Relaxed structures: Ba2RuIrGa6

In Ba2RuIrGa6, one Ga atom in 24 was replaced by Al, Sn or Hg. All runs used one cell of 40 atoms, in which the atoms and the lattice relaxed.

Ba2RuIrGa6 (Fm-3m), relaxed in PBEsol:
{"group": "Fm-3m", "cell": {"a": 9.609}, "sites": [["Ba", "8c", 0.25, 0.25, 0.25], ["Ga", "24e", 0, 0, 0.2485], ["Ir", "4b", 0, 0, 0.5], ["Ru", "4a", 0, 0, 0]]}

Al substituting for Ga in Ba2RuIrGa6 (Fm-3m), 1 in 24, relaxed in PBEsol:
{"group": "P4mm", "cell": {"a": 9.61, "c": 9.603}, "sites": [["Al", "1b", 0.5, 0.5, 0.2474], ["Ba", "4d", 0.2472, 0.2472, 0.2501], ["Ba", "4d", 0.2517, 0.2517, 0.7501], ["Ga", "1a", 0, 0, 0.2479], ["Ga", "1a", 0, 0, 0.751], ["Ga", "1b", 0.5, 0.5, 0.7504], ["Ga", "2c", 0, 0.5, 0.2521], ["Ga", "2c", 0, 0.5, 0.7491], ["Ga", "4e", 0, 0.2486, 0.9971], ["Ga", "4e", 0, 0.2516, 0.503], ["Ga", "4f", 0.2486, 0.5, 0.4945], ["Ga", "4f", 0.2518, 0.5, 0.0059], ["Ir", "1a", 0, 0, 0.4992], ["Ir", "1b", 0.5, 0.5, 0.4981], ["Ir", "2c", 0, 0.5, 0.0006], ["Ru", "1a", 0, 0, 0.9997], ["Ru", "1b", 0.5, 0.5, 0.9988], ["Ru", "2c", 0, 0.5, 0.5006]]}

Al substituting for Ga in Ba2RuIrGa6 (Fm-3m), 1 in 24, relaxed in r2SCAN:
{"group": "P4mm", "cell": {"a": 9.678, "c": 9.666}, "sites": [["Al", "1b", 0.5, 0.5, 0.2477], ["Ba", "4d", 0.2466, 0.2466, 0.25], ["Ba", "4d", 0.2523, 0.2523, 0.7501], ["Ga", "1a", 0, 0, 0.2481], ["Ga", "1a", 0, 0, 0.751], ["Ga", "1b", 0.5, 0.5, 0.7505], ["Ga", "2c", 0, 0.5, 0.2519], ["Ga", "2c", 0, 0.5, 0.7491], ["Ga", "4e", 0, 0.2487, 0.9954], ["Ga", "4e", 0, 0.2515, 0.5046], ["Ga", "4f", 0.2488, 0.5, 0.4926], ["Ga", "4f", 0.2517, 0.5, 0.0079], ["Ir", "1a", 0, 0, 0.4988], ["Ir", "1b", 0.5, 0.5, 0.4986], ["Ir", "2c", 0, 0.5, 0.0004], ["Ru", "1a", 0, 0, 0.0004], ["Ru", "1b", 0.5, 0.5, 0.9985], ["Ru", "2c", 0, 0.5, 0.5006]]}

Al substituting for Ga in Ba2RuIrGa6 (Fm-3m), 1 in 24, relaxed in HSE06:
{"group": "P4mm", "cell": {"a": 9.663, "c": 9.651}, "sites": [["Al", "1b", 0.5, 0.5, 0.2475], ["Ba", "4d", 0.2477, 0.2477, 0.2501], ["Ba", "4d", 0.2516, 0.2516, 0.7501], ["Ga", "1a", 0, 0, 0.248], ["Ga", "1a", 0, 0, 0.7514], ["Ga", "1b", 0.5, 0.5, 0.7508], ["Ga", "2c", 0, 0.5, 0.252], ["Ga", "2c", 0, 0.5, 0.7488], ["Ga", "4e", 0, 0.2484, 0.9973], ["Ga", "4e", 0, 0.2517, 0.5027], ["Ga", "4f", 0.2485, 0.5, 0.4948], ["Ga", "4f", 0.2519, 0.5, 0.0056], ["Ir", "1a", 0, 0, 0.4993], ["Ir", "1b", 0.5, 0.5, 0.4979], ["Ir", "2c", 0, 0.5, 0.0003], ["Ru", "1a", 0, 0, 0.0001], ["Ru", "1b", 0.5, 0.5, 0.9994], ["Ru", "2c", 0, 0.5, 0.5005]]}

Sn substituting for Ga in Ba2RuIrGa6 (Fm-3m), 1 in 24, relaxed in PBEsol:
40
Lattice="9.6947 -0.0292 0.0296 0.0289 -9.5818 0.2622 -0.0293 0.2622 -9.5825" pbc="T T T"
Ga 0.279 -6.868 -9.354
Ga 5.188 -2.116 -9.445
Ir 0.004 -4.451 -9.314
Ru 4.819 -4.501 -9.343
Ga 7.237 -0.01 -9.305
Ga 2.424 -4.741 -9.162
Ba 2.376 -1.78 -7.533
Ba 7.213 -6.726 -7.238
Ga 5.185 0.134 -7.198
Ga 9.342 -9.385 -6.968
Ga 0.204 -4.631 -6.913
Ga 4.585 -4.542 -6.949
Ba 7.287 -2.519 -6.791
Ba 2.458 -7.278 -6.718
Sn 2.428 -4.185 -5.126
Ir 0.002 0.004 -4.862
Ga 7.274 -9.246 -4.794
Ga 4.583 -2.36 -4.77
Ru 4.82 0.034 -4.813
Ga 0.206 -2.397 -4.681
Ga 9.387 -7.201 -4.577
Ga 2.424 -0.148 -4.57
Ga 5.146 -7.183 -4.529
Ir 4.975 -4.797 -4.511
Ru 9.622 -4.84 -4.47
Ga 7.307 -4.987 -4.323
Ba 7.213 -2.072 -2.587
Ba 2.393 -6.792 -2.517
Ga 0.282 0.042 -2.445
Ga 4.553 -9.476 -2.17
Ga 5.148 -4.782 -2.125
Ga 9.384 -4.733 -2.108
Ba 2.458 -2.595 -2.032
Ba 7.304 -7.414 -1.897
Ga 2.422 -9.234 -0.08
Ga 7.274 -4.516 -0.066
Ga 9.34 -2.345 0.075
Ir 4.841 -9.552 0.238
Ru 9.716 -9.537 0.225
Ga 4.556 -7.144 0.166

Hg substituting for Ga in Ba2RuIrGa6 (Fm-3m), 1 in 24, relaxed in PBEsol:
{"group": "P4mm", "cell": {"a": 9.601, "c": 9.732}, "sites": [["Ba", "4d", 0.2486, 0.2486, 0.2497], ["Ba", "4d", 0.2499, 0.2499, 0.7499], ["Ga", "1a", 0, 0, 0.2487], ["Ga", "1a", 0, 0, 0.7516], ["Ga", "1b", 0.5, 0.5, 0.7543], ["Ga", "2c", 0, 0.5, 0.2503], ["Ga", "2c", 0, 0.5, 0.7474], ["Ga", "4e", 0, 0.2486, 0.9985], ["Ga", "4e", 0, 0.2515, 0.5007], ["Ga", "4f", 0.2495, 0.5, 0.5011], ["Ga", "4f", 0.2523, 0.5, 0.9994], ["Hg", "1b", 0.5, 0.5, 0.2512], ["Ir", "1a", 0, 0, 0.5], ["Ir", "1b", 0.5, 0.5, 0.5176], ["Ir", "2c", 0, 0.5, 0.9992], ["Ru", "1a", 0, 0, 0.0005], ["Ru", "1b", 0.5, 0.5, 0.9883], ["Ru", "2c", 0, 0.5, 0.4984]]}

Hg substituting for Ga in Ba2RuIrGa6 (Fm-3m), 1 in 24, relaxed in r2SCAN:
{"group": "P4mm", "cell": {"a": 9.666, "c": 9.806}, "sites": [["Ba", "4d", 0.2489, 0.2489, 0.2497], ["Ba", "4d", 0.2494, 0.2494, 0.7498], ["Ga", "1a", 0, 0, 0.2488], ["Ga", "1a", 0, 0, 0.7515], ["Ga", "1b", 0.5, 0.5, 0.754], ["Ga", "2c", 0, 0.5, 0.2503], ["Ga", "2c", 0, 0.5, 0.7476], ["Ga", "4e", 0, 0.2487, 0.9991], ["Ga", "4e", 0, 0.2513, 0.5001], ["Ga", "4f", 0.2496, 0.5, 0.5022], ["Ga", "4f", 0.2522, 0.5, 0.9984], ["Hg", "1b", 0.5, 0.5, 0.251], ["Ir", "1a", 0, 0, 0.5002], ["Ir", "1b", 0.5, 0.5, 0.5181], ["Ir", "2c", 0, 0.5, 0.9992], ["Ru", "1a", 0, 0, 0.0003], ["Ru", "1b", 0.5, 0.5, 0.9874], ["Ru", "2c", 0, 0.5, 0.4985]]}

Hg substituting for Ga in Ba2RuIrGa6 (Fm-3m), 1 in 24, relaxed in HSE06:
{"group": "P4mm", "cell": {"a": 9.654, "c": 9.79}, "sites": [["Ba", "4d", 0.2486, 0.2486, 0.2497], ["Ba", "4d", 0.2497, 0.2497, 0.7498], ["Ga", "1a", 0, 0, 0.2485], ["Ga", "1a", 0, 0, 0.7517], ["Ga", "1b", 0.5, 0.5, 0.7541], ["Ga", "2c", 0, 0.5, 0.2506], ["Ga", "2c", 0, 0.5, 0.7474], ["Ga", "4e", 0, 0.2484, 0.9986], ["Ga", "4e", 0, 0.2516, 0.5006], ["Ga", "4f", 0.2494, 0.5, 0.5017], ["Ga", "4f", 0.2525, 0.5, 0.9989], ["Hg", "1b", 0.5, 0.5, 0.2509], ["Ir", "1a", 0, 0, 0.5], ["Ir", "1b", 0.5, 0.5, 0.5178], ["Ir", "2c", 0, 0.5, 0.9993], ["Ru", "1a", 0, 0, 0.0003], ["Ru", "1b", 0.5, 0.5, 0.9875], ["Ru", "2c", 0, 0.5, 0.4986]]}
